Relaxed structures: MoN

Biaxial strain was applied to MoN in the (0001) plane. Positive strain is tensile. The atoms and the rest of the lattice relaxed, so that the only stress is the imposed one.

MoN (P63mc), -2% biaxial strain in the (0001) plane, relaxed in LDA (VASP):
{"group": "P6_3mc", "cell": {"a": 5.547, "c": 5.669}, "sites": [["Mo", "2a", 0, 0, 0.4948], ["Mo", "6c", 0.0145, 0.5072, 0.4897], ["N", "2b", "1/3", "2/3", 0.7557], ["N", "6c", 0.1668, 0.3335, 0.2358]]}

MoN (P63mc), -1% biaxial strain in the (0001) plane, relaxed in LDA (VASP):
{"group": "P6_3mc", "cell": {"a": 5.604, "c": 5.632}, "sites": [["Mo", "2a", 0, 0, 0.4862], ["Mo", "6c", 0.0178, 0.5089, 0.9922], ["N", "2b", "1/3", "2/3", 0.7238], ["N", "6c", 0.1667, 0.3334, 0.2467]]}

MoN (P63mc), +1% biaxial strain in the (0001) plane, relaxed in LDA (VASP):
{"group": "P6_3mc", "cell": {"a": 5.717, "c": 5.563}, "sites": [["Mo", "2a", 0, 0, 0.486], ["Mo", "6c", 0.0231, 0.5115, 0.9924], ["N", "2b", "1/3", "2/3", 0.7208], ["N", "6c", 0.1664, 0.3329, 0.2477]]}

MoN (P63mc), +2% biaxial strain in the (0001) plane, relaxed in LDA (VASP):
{"group": "P6_3mc", "cell": {"a": 5.773, "c": 5.527}, "sites": [["Mo", "2a", 0, 0, 0.4859], ["Mo", "6c", 0.0255, 0.5127, 0.9924], ["N", "2b", "1/3", "2/3", 0.7196], ["N", "6c", 0.1663, 0.3326, 0.2481]]}

MoN (P63mc), +2% biaxial strain in the (0001) plane, other dimensions held, relaxed in LDA (VASP):
{"group": "P6_3mc", "cell": {"a": 5.773, "c": 5.597}, "sites": [["Mo", "2a", 0, 0, 0.4845], ["Mo", "6c", 0.0251, 0.5125, 0.9928], ["N", "2b", "1/3", "2/3", 0.7211], ["N", "6c", 0.1664, 0.3327, 0.2476]]}
